Relaxed structures: GeO2

Biaxial strain was applied to GeO2 in the (001) plane. Positive strain is tensile. The atoms and the rest of the lattice relaxed, so that the only stress is the imposed one.

GeO2 (P41212), -1.2% biaxial strain in the (001) plane, relaxed in PBEsol (VASP):
{"group": "P4_12_12", "cell": {"a": 4.921, "c": 7.226}, "sites": [["Ge", "4a", 0.1731, 0.8269, 0.25], ["O", "8b", 0.1746, 0.2255, 0.7918]]}

GeO2 (P41212), +1.2% biaxial strain in the (001) plane, relaxed in PBEsol (VASP):
{"group": "P4_12_12", "cell": {"a": 5.04, "c": 7.143}, "sites": [["Ge", "4a", 0.178, 0.822, 0.25], ["O", "8b", 0.1616, 0.2263, 0.7931]]}

GeO2 (P41212), +2.4% biaxial strain in the (001) plane, relaxed in PBEsol (VASP):
{"group": "P4_12_12", "cell": {"a": 5.1, "c": 7.118}, "sites": [["Ge", "4a", 0.1813, 0.8187, 0.25], ["O", "8b", 0.1544, 0.2271, 0.7941]]}

GeO2 (P41212), +2.4% biaxial strain in the (001) plane, other dimensions held, relaxed in PBEsol (VASP):
{"group": "P4_12_12", "cell": {"a": 5.1, "c": 7.185}, "sites": [["Ge", "4a", 0.1826, 0.8174, 0.25], ["O", "8b", 0.1527, 0.2279, 0.7957]]}
